Relaxed structures: GaAlSb2

Biaxial strain was applied to GaAlSb2 in the (001) plane. Positive strain is tensile. The atoms and the rest of the lattice relaxed, so that the only stress is the imposed one.

GaAlSb2 (P-4m2), -1% biaxial strain in the (001) plane, relaxed in PBE (VASP):
{"group": "P-4m2", "cell": {"a": 4.363, "c": 6.262}, "sites": [["Al", "1a", 0, 0, 0], ["Ga", "1c", 0.5, 0.5, 0.5], ["Sb", "2g", 0, 0.5, 0.7497]]}

GaAlSb2 (P-4m2), -2% biaxial strain in the (001) plane, relaxed in PBE (VASP):
{"group": "P-4m2", "cell": {"a": 4.319, "c": 6.316}, "sites": [["Al", "1a", 0, 0, 0], ["Ga", "1c", 0.5, 0.5, 0.5], ["Sb", "2g", 0, 0.5, 0.7494]]}

GaAlSb2 (P-4m2), -3% biaxial strain in the (001) plane, relaxed in PBE (VASP):
{"group": "P-4m2", "cell": {"a": 4.275, "c": 6.371}, "sites": [["Al", "1a", 0, 0, 0], ["Ga", "1c", 0.5, 0.5, 0.5], ["Sb", "2g", 0, 0.5, 0.7493]]}

GaAlSb2 (P-4m2), -3% biaxial strain in the (001) plane, other dimensions held, relaxed in PBE (VASP):
{"group": "P-4m2", "cell": {"a": 4.275, "c": 6.206}, "sites": [["Al", "1a", 0, 0, 0], ["Ga", "1c", 0.5, 0.5, 0.5], ["Sb", "2g", 0, 0.5, 0.7493]]}
